Trigonal ZrWCAs from first principles

ZrWCAs was modelled from ZrWCN (P3m1; itself made from NbN by substitution) by replacing N by As.

r2SCAN: meta-GGA DFT (our DFT code), gave the structure
PBEsol: plane-wave DFT (our DFT code), relaxed for itself

Computing times, on virtual CPUs of a shared Intel Xeon (Granite Rapids) server
Method | k-points | One run
r2SCAN (our DFT code) | 12×12×6 | 53 s on 1 CPU
r2SCAN (VASP) | 12×12×6 | not given
PBEsol (our DFT code) | 12×12×6 | 40 s on 1 CPU
r2SCAN (our DFT code, second run) | 12×12×6 | 70 s on 1 CPU
One run is the wall time to compute the 4-atom cell from scratch, at fixed geometry with those k-points, plus any analysis of its bands, orbitals and charges, which differs between methods.

A machine-learned potential finds that this structure, once disturbed, distorts and gains at least 132 meV per atom. The formation energy's elemental references include diamond-cubic C. The plasma energy is the unscreened one, from the bands' slopes on the Fermi surface, which was sampled on a fine grid of its own, and not on the k-mesh. It is not the plasmon's energy, which is shifted by transitions between bands. Among metals that have been measured, Drude fits to optical data mostly come within 10% of such values for simple and noble metals. They are up to about 40% lower for transition metals and their compounds, and lower still for strongly correlated ones. The mean over directions is a root mean square. Spin-orbit coupling can matter with W: in tests on metals with 5d elements, it lowered the plasma energy by 5% typically and 17% at most. The product ρλ of resistivity and mean free path follows from the Fermi surface alone, which was sampled on a fine grid of its own, and not on the k-mesh. It assumes one mean free path λ for all electrons, and gives neither ρ nor λ by itself. The smaller it is, the less resistivity a thin film's or wire's surfaces add. As a guide to real films it is rough: among metals that have been measured, fits to resistivity against thickness match it for some, and are larger for most, at times tenfold. The mean over directions is a harmonic one. Spin-orbit coupling can matter with W: in tests on W and Pt, it raised ρλ by 10 to 25%.

data_ZrWCAs
_symmetry_space_group_name_H-M 'P3m1'
_symmetry_Int_Tables_number 156
_cell_length_a 3.223
_cell_length_b 3.223
_cell_length_c 6.563
_cell_angle_alpha 90
_cell_angle_beta 90
_cell_angle_gamma 120
loop_
_atom_site_label
_atom_site_fract_x
_atom_site_fract_y
_atom_site_fract_z
C1 0 0 0.5201
As1 0 0 0.9691
Zr1 0.3333 0.6667 0.3167
W1 0.6667 0.3333 0.694

At 0 K, PBEsol finds it unstable against strain.

Method | Formation energy (eV/atom) | Volume per atom (Å³) | Drude plasma energy (mean over directions), in eV | Resistivity times mean free path, ρλ (mean over directions), in 10⁻¹⁶ Ω m²
r2SCAN | −0.421 | 14.76 | 3.63 | 11.4
PBEsol | −0.436 | 14.43 | 3.74 | 11.1

It has no band gap in r2SCAN, and the states at the Fermi level are mainly Zr d and W d.